Monoclinic Pd4PtTe from first principles

Pd4PtTe was built from Pd5Te (C2/m) by replacing 20% of the Pd by Pt in an ordered pattern.

We optimised the atoms and lattice with plane-wave PBEsol, keeping the symmetry.

Computing times, on virtual CPUs of a shared AMD EPYC server
Method | k-points | One run
PBEsol | 11×11×8 | 95 s on 1 CPU
One run is the wall time to compute the 6-atom cell from scratch, at fixed geometry with those k-points, plus any analysis of its bands, orbitals and charges, which differs between methods.

The density of states is a broadened average over interpolated bands, and can be 20% or more from the value at the Fermi level itself.

Property | PBEsol
Formation energy (eV/atom) | −0.167
Volume per atom (Å³) | 15.65
Bulk modulus (GPa) | 188
Density of states within 0.4 eV of E_F (states/eV per atom) | 0.84
Shear modulus (GPa) | 35
Debye temperature from elasticity (K) | 219

It has no band gap in PBEsol, and the states at the Fermi level are mainly Pd d and Pt d. r2SCAN in a DFT program has no result, as it relaxes the crystal to another structure. The machine-learned potential PET-OMat-S has no result, as it relaxes the crystal to another structure.

At 0 K, PBEsol finds no imaginary vibration at the zone centre.

The crystal is monoclinic, C2/m (No. 12), with a = 8.737 Å, b = 4.050 Å, c = 5.624 Å, β = 109.4°. Its sites are Pt 2a (0, 0, 0); Pd 4i (0.669, 0, 0.328), 4i (0.333, 0, 0.164); Te 2c (0, 0, 1/2).